ZrW5N6 (C2/m)

This crystal was modelled from ZrNb5N6 (C2/m; itself made from NbN by substitution) by replacing Nb by W.

We optimised the atoms and lattice with plane-wave PBEsol in VASP, keeping the symmetry. For comparison we relaxed it with the machine-learned potential MACE-MPA-0.

Computing times, on virtual CPUs of a shared server
Method | k-points | One run
PBEsol (VASP) | 8×8×6 | 2.5 min on 4 CPUs
r2SCAN (VASP) | 8×8×6 | 4 min on 6 CPUs
MACE-MPA-0 | n/a | under 1 s on 1 CPU
One run is the wall time to compute the 12-atom cell from scratch, at fixed geometry with those k-points, plus any analysis of its bands, orbitals and charges, which differs between methods.

A machine-learned potential finds that this structure, once disturbed, distorts and gains at least 87 meV per atom. The density of states is a broadened average over interpolated bands, and can be 20% or more from the value at the Fermi level itself.

data_ZrW5N6
_symmetry_space_group_name_H-M 'C2/m'
_symmetry_Int_Tables_number 12
_cell_length_a 9.817
_cell_length_b 4.189
_cell_length_c 6.359
_cell_angle_alpha 90
_cell_angle_beta 99.82
_cell_angle_gamma 90
loop_
_atom_site_label
_atom_site_fract_x
_atom_site_fract_y
_atom_site_fract_z
N1 0.3405 0 0.179
N2 0 0 0
N3 0.2902 0 0.5987
N4 0 0 0.5
Zr1 0 0.5 0.5
W1 0.153 0 0.3049
W2 0.7971 0 0.1277
W3 0 0.5 0

At 0 K, MACE-MPA-0 finds it unstable, with imaginary vibration at the zone centre (down to 322i cm⁻¹).

Method | Formation energy (eV/atom) | Volume per atom (Å³) | Bulk modulus (GPa) | Density of states within 0.4 eV of E_F (states/eV per atom)
PBEsol | −0.378 | 10.74 | n/a | 0.43
MACE-MPA-0 | −0.311 | 10.99 | 338 | n/a

It has no band gap in PBEsol, and the states at the Fermi level are mainly W d.